Computed properties of PbCd3SSe3 (Pmm2)

The starting structure is that of CdSe (F-43m), with 1/4 of the Se replaced by S and 1/4 of the Cd replaced by Pb in one ordered arrangement.

We optimised the atoms and lattice with plane-wave HSE06 in VASP, keeping the symmetry. We then ran MS2 (GPAW) on the result. For comparison we relaxed it with r2SCAN (VASP) and the machine-learned potential PET-OMAD-S.

Computing times, on virtual CPUs of a shared Intel Xeon server
Method | k-points | One run
HSE06 (VASP) | 4×2×3 | not given
r2SCAN (VASP) | 6×3×4 | not given
MS2 (GPAW) | 6×3×4 | 4.6 min on 4 CPUs
SCAN+rVV10 (VASP) | 6×3×4 | not given
DD-r2SCANH (VASP) | 3×2×2 | not given
PET-OMAD-S | n/a | under 1 s on 1 CPU
One run is the wall time to compute the 8-atom cell from scratch, at fixed geometry with those k-points, plus any analysis of its bands, orbitals and charges, which differs between methods. One run of DD-r2SCANH (VASP) leaves out the run for its permittivity. Semilocal runs correct the energies, forces and stresses of HSE06 (VASP) for a coarse k-mesh, and a single run's time leaves them out.

Spin-orbit coupling is left out of the properties listed below, though the crystal holds Pb. The formation energy's elemental references include the S8 molecule. The HSE06 k-mesh is coarse, which can put its gap about 0.05 eV off.

Band gap (eV): HSE06 gives 1.58, r2SCAN gives 1.17, MS2 gives 1.10
Formation energy (eV/atom): HSE06 gives −0.628, r2SCAN gives −0.653, PET-OMAD-S gives −0.484
Volume per atom (Å³): HSE06 gives 30.49, r2SCAN gives 30.35, PET-OMAD-S gives 29.47
Harmonic-mean electron mass (m_e): r2SCAN gives 0.427
Harmonic-mean hole mass (m_e): r2SCAN gives 0.86

In HSE06 the gap is indirect; the conduction edge is mainly Cd s and Se p. Local-orbital BLYP in the program SIESTA disagrees on the harmonic-mean electron mass, giving 0.608 m_e.

At 0 K, PBEsol in the program VASP finds a vibration that is very soft or unstable.

The crystal is orthorhombic, Pmm2 (No. 25), with a = 4.350 Å, b = 9.065 Å, c = 6.186 Å. Its sites are S 1a (0, 0, 0.736); Se 1b (0, 1/2, 0.806), 2h (1/2, 0.226, 0.236); Cd 2g (0, 0.225, 0.991), 1c (1/2, 0, 0.507); Pb 1d (1/2, 1/2, 0.497). Pb has 4 Se at 2.90 to 2.97 Å.